Relaxed structures: Pb3SnS2Se2

In Pb3SnS2Se2, every Pb atom was replaced by Zn, Ge or Cd. Each began in the structure of Pb3SnS2Se2, and the atoms and the lattice relaxed within its symmetry.

Pb3SnS2Se2 (Cmmm), relaxed in PBE0+SOC (our DFT code):
{"group": "Cmmm", "cell": {"a": 8.525, "b": 12.067, "c": 4.261}, "sites": [["Pb", "2c", 0, 0.5, 0.5], ["Pb", "4e", 0.25, 0.25, 0], ["S", "4j", 0, 0.2469, 0.5], ["Se", "4g", 0.2446, 0, 0], ["Sn", "2d", 0, 0, 0.5]]}

Pb3SnS2Se2 (Cmmm), relaxed in rev-vdW-DF2 (CP2K):
{"group": "Cmmm", "cell": {"a": 8.65, "b": 12.256, "c": 4.324}, "sites": [["Pb", "2c", 0, 0.5, 0.5], ["Pb", "4e", 0.25, 0.25, 0], ["S", "4j", 0, 0.2477, 0.5], ["Se", "4g", 0.2452, 0, 0], ["Sn", "2d", 0, 0, 0.5]]}

Zn3SnS2Se2 (Cmmm), unstable to distortion according to a learned potential, relaxed in PBEsol (our DFT code):
{"group": "Cmmm", "cell": {"a": 7.592, "b": 10.508, "c": 3.791}, "sites": [["S", "4j", 0, 0.2596, 0.5], ["Se", "4g", 0.2284, 0.5, 0], ["Sn", "2d", 0, 0, 0.5], ["Zn", "2c", 0, 0.5, 0.5], ["Zn", "4e", 0.25, 0.25, 0]]}

Zn3SnS2Se2 (Cmmm), unstable to distortion according to a learned potential, relaxed in r2SCAN+SOC (our DFT code):
{"group": "Cmmm", "cell": {"a": 7.685, "b": 10.568, "c": 3.832}, "sites": [["S", "4j", 0, 0.26, 0.5], ["Se", "4g", 0.2293, 0.5, 0], ["Sn", "2d", 0, 0, 0.5], ["Zn", "2c", 0, 0.5, 0.5], ["Zn", "4e", 0.25, 0.25, 0]]}

Zn3SnS2Se2 (Cmmm), unstable to distortion according to a learned potential, relaxed in HSE06 (our DFT code):
{"group": "Cmmm", "cell": {"a": 7.722, "b": 10.565, "c": 3.852}, "sites": [["S", "4j", 0, 0.2608, 0.5], ["Se", "4g", 0.2287, 0.5, 0], ["Sn", "2d", 0, 0, 0.5], ["Zn", "2c", 0, 0.5, 0.5], ["Zn", "4e", 0.25, 0.25, 0]]}

Ge3SnS2Se2 (Cmmm), unstable to distortion according to a learned potential, relaxed in PBEsol (our DFT code):
{"group": "Cmmm", "cell": {"a": 7.893, "b": 11.087, "c": 3.937}, "sites": [["Ge", "2c", 0, 0.5, 0.5], ["Ge", "4e", 0.25, 0.25, 0], ["S", "4j", 0, 0.256, 0.5], ["Se", "4g", 0.2371, 0.5, 0], ["Sn", "2d", 0, 0, 0.5]]}

Ge3SnS2Se2 (Cmmm), unstable to distortion according to a learned potential, relaxed in r2SCAN+SOC (our DFT code):
{"group": "Cmmm", "cell": {"a": 7.974, "b": 11.203, "c": 3.984}, "sites": [["Ge", "2c", 0, 0.5, 0.5], ["Ge", "4e", 0.25, 0.25, 0], ["S", "4j", 0, 0.2555, 0.5], ["Se", "4g", 0.238, 0.5, 0], ["Sn", "2d", 0, 0, 0.5]]}

Ge3SnS2Se2 (Cmmm), unstable to distortion according to a learned potential, relaxed in HSE06 (our DFT code):
{"group": "Cmmm", "cell": {"a": 7.977, "b": 11.202, "c": 3.98}, "sites": [["Ge", "2c", 0, 0.5, 0.5], ["Ge", "4e", 0.25, 0.25, 0], ["S", "4j", 0, 0.2558, 0.5], ["Se", "4g", 0.2376, 0.5, 0], ["Sn", "2d", 0, 0, 0.5]]}

Ge3SnS2Se2 (Cmmm), unstable to distortion according to a learned potential, relaxed in PBE0+SOC (our DFT code):
{"group": "Cmmm", "cell": {"a": 7.985, "b": 11.206, "c": 3.982}, "sites": [["Ge", "2c", 0, 0.5, 0.5], ["Ge", "4e", 0.25, 0.25, 0], ["S", "4j", 0, 0.2558, 0.5], ["Se", "4g", 0.2375, 0.5, 0], ["Sn", "2d", 0, 0, 0.5]]}

Cd3SnS2Se2 (Cmmm), unstable to distortion according to a learned potential, relaxed in PBEsol (our DFT code):
{"group": "Cmmm", "cell": {"a": 7.919, "b": 11.119, "c": 3.987}, "sites": [["Cd", "2c", 0, 0.5, 0.5], ["Cd", "4e", 0.25, 0.25, 0], ["S", "4j", 0, 0.2539, 0.5], ["Se", "4g", 0.2389, 0.5, 0], ["Sn", "2d", 0, 0, 0.5]]}

Cd3SnS2Se2 (Cmmm), unstable to distortion according to a learned potential, relaxed in r2SCAN+SOC (our DFT code):
{"group": "Cmmm", "cell": {"a": 8.014, "b": 11.241, "c": 4.022}, "sites": [["Cd", "2c", 0, 0.5, 0.5], ["Cd", "4e", 0.25, 0.25, 0], ["S", "4j", 0, 0.254, 0.5], ["Se", "4g", 0.239, 0.5, 0], ["Sn", "2d", 0, 0, 0.5]]}

Cd3SnS2Se2 (Cmmm), unstable to distortion according to a learned potential, relaxed in HSE06 (our DFT code):
{"group": "Cmmm", "cell": {"a": 8.018, "b": 11.236, "c": 4.029}, "sites": [["Cd", "2c", 0, 0.5, 0.5], ["Cd", "4e", 0.25, 0.25, 0], ["S", "4j", 0, 0.2542, 0.5], ["Se", "4g", 0.2385, 0.5, 0], ["Sn", "2d", 0, 0, 0.5]]}

Cd3SnS2Se2 (Cmmm), unstable to distortion according to a learned potential, relaxed in rev-vdW-DF2 (CP2K):
{"group": "Cmmm", "cell": {"a": 8.097, "b": 11.355, "c": 4.064}, "sites": [["Cd", "2c", 0, 0.5, 0.5], ["Cd", "4e", 0.25, 0.25, 0], ["S", "4j", 0, 0.2553, 0.5], ["Se", "4g", 0.2375, 0.5, 0], ["Sn", "2d", 0, 0, 0.5]]}

Cd3SnS2Se2 (Cmmm), held on the lattice of Pb3SnS2Se2, relaxed in r2SCAN (our DFT code):
{"group": "Cmmm", "cell": {"a": 8.539, "b": 12.096, "c": 4.268}, "sites": [["Cd", "2c", 0, 0.5, 0.5], ["Cd", "4e", 0.25, 0.25, 0], ["S", "4j", 0, 0.2521, 0.5], ["Se", "4g", 0.2359, 0.5, 0], ["Sn", "2d", 0, 0, 0.5]]}

Cd3SnS2Se2 (Cmmm), held on the lattice of Pb3SnS2Se2, relaxed in PBEsol (our DFT code):
{"group": "Cmmm", "cell": {"a": 8.436, "b": 11.945, "c": 4.214}, "sites": [["Cd", "2c", 0, 0.5, 0.5], ["Cd", "4e", 0.25, 0.25, 0], ["S", "4j", 0, 0.2518, 0.5], ["Se", "4g", 0.2362, 0.5, 0], ["Sn", "2d", 0, 0, 0.5]]}

Cd3SnS2Se2 (Cmmm), held on the lattice of Pb3SnS2Se2, relaxed in r2SCAN+SOC (our DFT code):
{"group": "Cmmm", "cell": {"a": 8.524, "b": 12.063, "c": 4.259}, "sites": [["Cd", "2c", 0, 0.5, 0.5], ["Cd", "4e", 0.25, 0.25, 0], ["S", "4j", 0, 0.2525, 0.5], ["Se", "4g", 0.236, 0.5, 0], ["Sn", "2d", 0, 0, 0.5]]}

Cd3SnS2Se2 (Cmmm), held on the lattice of Pb3SnS2Se2, relaxed in HSE06 (our DFT code):
{"group": "Cmmm", "cell": {"a": 8.534, "b": 12.088, "c": 4.266}, "sites": [["Cd", "2c", 0, 0.5, 0.5], ["Cd", "4e", 0.25, 0.25, 0], ["S", "4j", 0, 0.2519, 0.5], ["Se", "4g", 0.235, 0.5, 0], ["Sn", "2d", 0, 0, 0.5]]}
